Computed properties of Cu4Mo3WO14 (P1)

Cu4Mo3WO14 was derived from Ag2Mo2O7 (P-1) by replacing Ag by Cu, then replacing 25% of the Mo by W in an ordered pattern.

We optimised the atoms and lattice with plane-wave r2SCAN in our DFT code. We then ran the hybrid HSE06 (VASP) on the result. For comparison we relaxed it with the machine-learned potential PET-MAD-S 1.6.

Computing times, on virtual CPUs of a shared AMD EPYC server
Method | k-points | One run
r2SCAN (our DFT code) | 4×4×4 | 3.9 min on 1 CPU
r2SCAN (GPAW) | 4×4×4 | not given
r2SCAN+rVV10 (our DFT code) | 4×4×4 | 58 s on 2 CPUs
HSE06 (VASP) | 2×2×2 | not given
PET-MAD-S 1.6 | n/a | under 1 s on 1 CPU
One run is the wall time to compute the 22-atom cell from scratch, at fixed geometry with those k-points, plus any analysis of its bands, orbitals and charges, which differs between methods.

Spin-orbit coupling is left out of the properties listed below, though the crystal holds W.

The crystal is triclinic (P1). Its primitive cell in extended XYZ format, in Å:
22
Lattice="1.0532 0.8818 5.8414 -7.3743 -0.0949 -0.3888 3.3467 -6.2828 0.1988" pbc="T T T"
O 0.508 -5.629 0.646
O -3.525 0.12 5.017
O -1.991 -4.507 0.15
O -0.99 -0.993 5.467
O -4.745 -4.182 1.176
O 1.769 -1.316 4.445
O 0.057 -3.06 1.661
O -3.039 -2.447 3.999
O -4.121 -1.447 1.674
O 1.159 -4.042 3.969
O -6.661 -0.354 1.09
O 3.709 -5.13 4.625
O -1.886 -0.113 2.96
O -1.101 -5.39 2.691
W -1.708 -6.1 0.953
Mo -1.236 0.61 4.693
Mo 1.043 -4.442 2.155
Mo -4.007 -1.06 3.498
Cu -0.804 -1.505 2.172
Cu -2.166 -3.995 3.496
Cu -3.323 -2.991 0.678
Cu 0.342 -2.481 4.952

Property | Method and value
Band gap (eV) | r2SCAN gives 0.64, HSE06 gives 1.37
Formation energy (eV/atom) | r2SCAN gives −1.673
Volume per atom (Å³) | r2SCAN gives 12.27, PET-MAD-S 1.6 gives 12.31
Harmonic-mean hole mass (m_e) | r2SCAN gives 2.02

In r2SCAN the gap is indirect; the valence edge is mainly Cu d; the conduction edge is mainly Mo d.

At 0 K, PBEsol in our DFT code finds no imaginary vibration at the zone centre.